Crystal record: Hg4S2SeTe (P4/mmm)

This crystal was built from Pb4S2SeTe (P4/mmm; itself made from Pb2STe by substitution) by replacing Pb by Hg.

How was it computed?
We optimised the atoms and lattice with plane-wave r2SCAN in VASP, keeping the symmetry. For comparison we relaxed it with PBEsol (VASP).

Computing times, on virtual CPUs of a shared Intel Xeon server
Method | k-points | One run
r2SCAN (VASP) | 9×9×3 | 3.9 min on 1 CPU
PBEsol (VASP) | 9×9×3 | 2 min on 1 CPU
TASK (VASP) | 9×9×3 | 4.4 min on 1 CPU
LAK (VASP) | 9×9×3 | 1.8 min on 4 CPUs
HSE06 (VASP) | 10×10×4 | 47 min on 16 CPUs
One run is the wall time to compute the 8-atom cell from scratch, at fixed geometry with those k-points, plus any analysis of its bands, orbitals and charges, which differs between methods. HSE06 (VASP) takes its exact exchange from every second k-point along each axis.

A machine-learned potential finds that this structure, once disturbed, distorts and gains at least 102 meV per atom. The formation energy's elemental references include the S8 molecule. Optical values are for the mean permittivity over polarisations, from direct transitions, broadened by 0.1 eV or more, and lack excitons, local fields and phonons. They have a k-mesh of their own (14×14×4), which can leave them a few per cent off. Free electrons have Gaussian fillings of 0.2 eV here, and an assumed damping of 0.1 eV. In tests on known metals, the reflectance of orange or red light was typically 5 points off, but up to 30 in coloured ones such as copper and gold. In tests on known crystals, the index and extinction at 193 nm were typically 0.1 off, and at times 0.6.

Where are the atoms?
The crystal is tetragonal (P4/mmm). Its primitive cell in extended XYZ format, in Å:
8
Lattice="4.088 0 0 0 4.088 0 0 0 11.4368" pbc="T T T"
S 0 0 2.658
S 0 0 8.778
Se 2.044 2.044 0
Te 2.044 2.044 5.718
Hg 0 0 0
Hg 2.044 2.044 2.748
Hg 0 0 5.718
Hg 2.044 2.044 8.689

What is known of its stability?
At 0 K, the machine-learned potential PET-OMat-S finds a vibration that is very soft or unstable.

What does the calculation predict?
Property | Method and value
Formation energy (eV/atom) | r2SCAN gives −0.026, PBEsol gives −0.032
Volume per atom (Å³) | r2SCAN gives 23.89, PBEsol gives 22.98
Reflectance at 589 nm (%) | r2SCAN gives 42.0, PBEsol gives 46.0
Refractive index at 589 nm | r2SCAN gives 3.85, PBEsol gives 4.07
Extinction coefficient at 193 nm | r2SCAN gives 1.42, PBEsol gives 1.48

It has no band gap in r2SCAN. It has none in HSE06 either. LAK in the program VASP disagrees on the formation energy, giving 0.172 eV/atom.